Trigonal MnZrO3 from first principles

The starting structure is Materials Project mp-754513.

Method
VASP relaxed the atoms and the lattice in PBE+U, with PBE PAW potentials (O, Mn_pv, Zr_sv), a 520 eV cutoff, Gaussian smearing of 0.05 eV, U = 3.9 eV on Mn d and 5×5×5 k-points along the computed cell's own vectors. r2SCAN was run once at that geometry, with no U, from the same starting spins. The spins are collinear and spin–orbit coupling is left out, so no moment has an orbital part. An atom's moment is the part within a sphere round it, so the atoms' moments needn't add up to the cell's. In a test, such moments on V to Ni lay typically 0.2 to 0.4 μB from measured ordered moments. In a test, a search of spin orders like the one below ended with antiparallel spins for three in four known antiferromagnets, and with parallel ones for seven in eight ferromagnets.

Computing times, on virtual CPUs of a shared server
Method | k-points | Work | Runs | Total CPU time
PBE+U (VASP) | 5×5×5 | 1 cell of 10 atoms, relaxed | 7 | 49 min
r2SCAN (VASP) | 5×5×5 | 1 cell of 10 atoms, fixed geometry | 1 | 6.3 min
A total includes any relaxation, mostly from another method's geometry, and further runs for band edges, spin states, other properties or references, whose cells and meshes can differ.

The PBE+U formation energy is against the pure elements, each relaxed by the same method but with no U on Mn. It includes the fitted corrections of Wang et al. (2021) that the Materials Project uses: −0.687 eV for each O and −1.668 eV for each Mn. In a test on known compounds, such values lay typically 0.05 eV per atom from measured enthalpies, and over 0.18 in one case of ten. It doesn't show whether the crystal is stable against other compounds.

Structure
The crystal is trigonal (R3c). Its 10-atom cell in JSON:
{"lattice_angstrom": [[2.7265, 1.5741, 4.8666], [-2.7265, 1.5741, 4.8666], [0.0, -3.1483, 4.8666]], "species": ["O", "O", "O", "O", "O", "O", "Mn", "Mn", "Zr", "Zr"], "fractional": [[0.5837, 0.1848, 0.9226], [0.1848, 0.9226, 0.5837], [0.0837, 0.4226, 0.6848], [0.9226, 0.5837, 0.1848], [0.6848, 0.0837, 0.4226], [0.4226, 0.6848, 0.0837], [0.5119, 0.5119, 0.5119], [0.0119, 0.0119, 0.0119], [0.7963, 0.7963, 0.7963], [0.2963, 0.2963, 0.2963]]}

Spin moments in μB, in the same order of atoms:
PBE+U: 0.00 0.00 0.00 0.00 0.00 0.00 4.59 −4.59 −0.02 0.02
r2SCAN: 0.00 0.00 0.00 0.00 0.00 0.00 4.50 −4.50 −0.03 0.03

Results
Net spin moment of the 10-atom cell: PBE+U gives 0.00 μB, r2SCAN gives 0.00 μB
Formation energy: PBE+U gives −3.121 eV/atom
Volume: PBE+U gives 12.53 Å³ per atom

In PBE+U the state given has antiparallel spins that cancel, and a gap at the computed k-points. Its spins started with sizes of 5 μB on Mn. The crystal was first relaxed from a start with parallel spins, and two other patterns of signs were then tried at that geometry. The lower lay 22 meV per atom of Mn below the first state, so it was relaxed in its turn and is the one given. The first had parallel spins, with a net moment of 10.00 μB for this cell. An order that wasn't tried may lie lower. The relaxation kept the symmetry of the atoms and their starting spins. Any distortions of under 0.02 Å were then averaged out.